Computed properties of Ba2Ir2N3F3 (Fmm2)

Ba2Ir2N3F3 was built from Sr2Ru2N3F3 (Fmm2; itself made from SrRuO3 by substitution) by replacing Sr by Ba, then replacing Ru by Ir.

Structure relaxed by PBE in the program VASP. Relaxed separately: the machine-learned potential SevenNet-l3i5.

Computing times, on virtual CPUs of a shared server
Method | k-points | One run
PBE (VASP) | 6×6×6 | 3.6 min on 4 CPUs
r2SCAN (VASP) | 6×6×6 | 6.3 min on 8 CPUs
SevenNet-l3i5 | n/a | under 1 s on 1 CPU
One run is the wall time to compute the 10-atom cell from scratch, at fixed geometry with those k-points, plus any analysis of its bands, orbitals and charges, which differs between methods.

A machine-learned potential finds that this structure, once disturbed, distorts and gains at least 42 meV per atom. The density of states is a broadened average over interpolated bands, and can be 20% or more from the value at the Fermi level itself.

Method | Formation energy (eV/atom) | Volume per atom (Å³) | Density of states at E_F (states/eV per atom)
PBE | −1.293 | 19.85 | 0.39
SevenNet-l3i5 | −1.299 | 21.92 | n/a

It has no band gap in PBE, and the states at the Fermi level are mainly Ir d and N p.

At 0 K, SevenNet-l3i5 finds it unstable, with imaginary vibration at the zone centre (down to 32i cm⁻¹).

Orthorhombic, Fmm2 (No. 42), with a = 7.884 Å, b = 13.741 Å, c = 7.330 Å
N 8d (0.212, 0, 0.478), 4a (0, 0, 0.173)
F 4a (0, 0, 0.766), 8b (1/4, 1/4, 0.303)
Ba 8c (0, 0.3299, 0.024)
Ir 8d (0.219, 0, 0.224)